Relaxed structures: MgZr3Ir2NiGa2

In MgZr3Ir2NiGa2, every Ga atom was replaced by Zn or In. Each began in the structure of MgZr3Ir2NiGa2, and the atoms and the lattice relaxed within its symmetry.

MgZr3Ir2NiGa2 (Amm2), relaxed in r2SCAN (our DFT code):
{"group": "Amm2", "cell": {"a": 3.42, "b": 12.533, "c": 7.192}, "sites": [["Ga", "4d", 0, 0.1266, 0.3667], ["Ir", "4d", 0, 0.1669, 0.7451], ["Mg", "2a", 0, 0, 0.0015], ["Ni", "2b", 0.5, 0, 0.2669], ["Zr", "2b", 0.5, 0, 0.642], ["Zr", "4e", 0.5, 0.208, 0.0427]]}

MgZr3Ir2NiGa2 (Amm2), relaxed in PBEsol (our DFT code):
{"group": "Amm2", "cell": {"a": 3.387, "b": 12.463, "c": 7.158}, "sites": [["Ga", "4d", 0, 0.1275, 0.3679], ["Ir", "4d", 0, 0.1668, 0.7451], ["Mg", "2a", 0, 0, 0.9996], ["Ni", "2b", 0.5, 0, 0.2661], ["Zr", "2b", 0.5, 0, 0.6397], ["Zr", "4e", 0.5, 0.2071, 0.044]]}

MgZr3Ir2NiGa2 (Amm2), relaxed in SOGGA (VASP):
{"group": "Amm2", "cell": {"a": 3.369, "b": 12.456, "c": 7.152}, "sites": [["Ga", "4d", 0, 0.1279, 0.3683], ["Ir", "4d", 0, 0.1668, 0.745], ["Mg", "2a", 0, 0, 0.9992], ["Ni", "2b", 0.5, 0, 0.2662], ["Zr", "2b", 0.5, 0, 0.6393], ["Zr", "4e", 0.5, 0.207, 0.0441]]}

MgZr3Ir2NiGa2 (Amm2), relaxed in HSE06 (our DFT code):
{"group": "Amm2", "cell": {"a": 3.361, "b": 12.645, "c": 7.225}, "sites": [["Ga", "4d", 0, 0.1276, 0.3667], ["Ir", "4d", 0, 0.1669, 0.7456], ["Mg", "2a", 0, 0, 0.0009], ["Ni", "2b", 0.5, 0, 0.268], ["Zr", "2b", 0.5, 0, 0.6422], ["Zr", "4e", 0.5, 0.2091, 0.0418]]}

MgZr3Ir2NiGa2 (Amm2), relaxed in HSE03+SOC (our DFT code):
{"group": "Amm2", "cell": {"a": 3.329, "b": 12.709, "c": 7.263}, "sites": [["Ga", "4d", 0, 0.1284, 0.3671], ["Ir", "4d", 0, 0.1667, 0.7459], ["Mg", "2a", 0, 0, 0.9995], ["Ni", "2b", 0.5, 0, 0.2679], ["Zr", "2b", 0.5, 0, 0.6399], ["Zr", "4e", 0.5, 0.2079, 0.043]]}

MgZr3Ir2NiGa2 (Amm2), relaxed in LDA (SIESTA):
{"group": "Amm2", "cell": {"a": 3.351, "b": 12.395, "c": 7.116}, "sites": [["Ga", "4d", 0, 0.1275, 0.3679], ["Ir", "4d", 0, 0.1664, 0.7457], ["Mg", "2a", 0, 0, 0.9994], ["Ni", "2b", 0.5, 0, 0.2649], ["Zr", "2b", 0.5, 0, 0.6389], ["Zr", "4e", 0.5, 0.2067, 0.0445]]}

MgZr3Ir2NiZn2 (Amm2), relaxed in PBEsol (our DFT code):
{"group": "Amm2", "cell": {"a": 3.413, "b": 12.458, "c": 7.059}, "sites": [["Ir", "4d", 0, 0.1649, 0.7475], ["Mg", "2a", 0, 0, 0.0036], ["Ni", "2b", 0.5, 0, 0.2647], ["Zn", "4d", 0, 0.1281, 0.3648], ["Zr", "2b", 0.5, 0, 0.6331], ["Zr", "4e", 0.5, 0.2114, 0.0466]]}

MgZr3Ir2NiZn2 (Amm2), relaxed in SOGGA (VASP):
{"group": "Amm2", "cell": {"a": 3.392, "b": 12.459, "c": 7.058}, "sites": [["Ir", "4d", 0, 0.1649, 0.7474], ["Mg", "2a", 0, 0, 0.0031], ["Ni", "2b", 0.5, 0, 0.2648], ["Zn", "4d", 0, 0.1286, 0.3653], ["Zr", "2b", 0.5, 0, 0.6329], ["Zr", "4e", 0.5, 0.2112, 0.0467]]}

MgZr3Ir2NiZn2 (Amm2), relaxed in HSE06 (our DFT code):
{"group": "Amm2", "cell": {"a": 3.405, "b": 12.684, "c": 7.105}, "sites": [["Ir", "4d", 0, 0.1641, 0.7488], ["Mg", "2a", 0, 0, 0.0047], ["Ni", "2b", 0.5, 0, 0.2659], ["Zn", "4d", 0, 0.1286, 0.3628], ["Zr", "2b", 0.5, 0, 0.6338], ["Zr", "4e", 0.5, 0.2148, 0.0459]]}

MgZr3Ir2NiZn2 (Amm2), relaxed in HSE03+SOC (our DFT code):
{"group": "Amm2", "cell": {"a": 3.408, "b": 12.665, "c": 7.12}, "sites": [["Ir", "4d", 0, 0.1642, 0.7485], ["Mg", "2a", 0, 0, 0.0046], ["Ni", "2b", 0.5, 0, 0.2655], ["Zn", "4d", 0, 0.1286, 0.3635], ["Zr", "2b", 0.5, 0, 0.6349], ["Zr", "4e", 0.5, 0.214, 0.0452]]}

MgZr3Ir2NiIn2 (Amm2), relaxed in PBEsol (our DFT code):
{"group": "Amm2", "cell": {"a": 3.405, "b": 12.887, "c": 7.368}, "sites": [["In", "4d", 0, 0.1275, 0.3721], ["Ir", "4d", 0, 0.1648, 0.7509], ["Mg", "2a", 0, 0, 0.9934], ["Ni", "2b", 0.5, 0, 0.2435], ["Zr", "2b", 0.5, 0, 0.6544], ["Zr", "4e", 0.5, 0.2027, 0.041]]}

MgZr3Ir2NiIn2 (Amm2), relaxed in SOGGA (VASP):
{"group": "Amm2", "cell": {"a": 3.38, "b": 12.889, "c": 7.369}, "sites": [["In", "4d", 0, 0.1278, 0.3724], ["Ir", "4d", 0, 0.1651, 0.7505], ["Mg", "2a", 0, 0, 0.9927], ["Ni", "2b", 0.5, 0, 0.2443], ["Zr", "2b", 0.5, 0, 0.6533], ["Zr", "4e", 0.5, 0.2027, 0.0417]]}

MgZr3Ir2NiIn2 (Amm2), relaxed in HSE06 (our DFT code):
{"group": "Amm2", "cell": {"a": 3.278, "b": 13.246, "c": 7.531}, "sites": [["In", "4d", 0, 0.129, 0.3722], ["Ir", "4d", 0, 0.1644, 0.7513], ["Mg", "2a", 0, 0, 0.9927], ["Ni", "2b", 0.5, 0, 0.2462], ["Zr", "2b", 0.5, 0, 0.6518], ["Zr", "4e", 0.5, 0.2029, 0.0408]]}

MgZr3Ir2NiIn2 (Amm2), relaxed in HSE03+SOC (our DFT code):
{"group": "Amm2", "cell": {"a": 3.293, "b": 13.227, "c": 7.524}, "sites": [["In", "4d", 0, 0.1288, 0.3722], ["Ir", "4d", 0, 0.1645, 0.7512], ["Mg", "2a", 0, 0, 0.9928], ["Ni", "2b", 0.5, 0, 0.246], ["Zr", "2b", 0.5, 0, 0.6521], ["Zr", "4e", 0.5, 0.2027, 0.041]]}

MgZr3Ir2NiIn2 (Amm2), relaxed in LDA (SIESTA):
{"group": "Amm2", "cell": {"a": 3.354, "b": 12.823, "c": 7.346}, "sites": [["In", "4d", 0, 0.1272, 0.3727], ["Ir", "4d", 0, 0.1646, 0.7518], ["Mg", "2a", 0, 0, 0.9923], ["Ni", "2b", 0.5, 0, 0.2406], ["Zr", "2b", 0.5, 0, 0.6541], ["Zr", "4e", 0.5, 0.202, 0.0417]]}
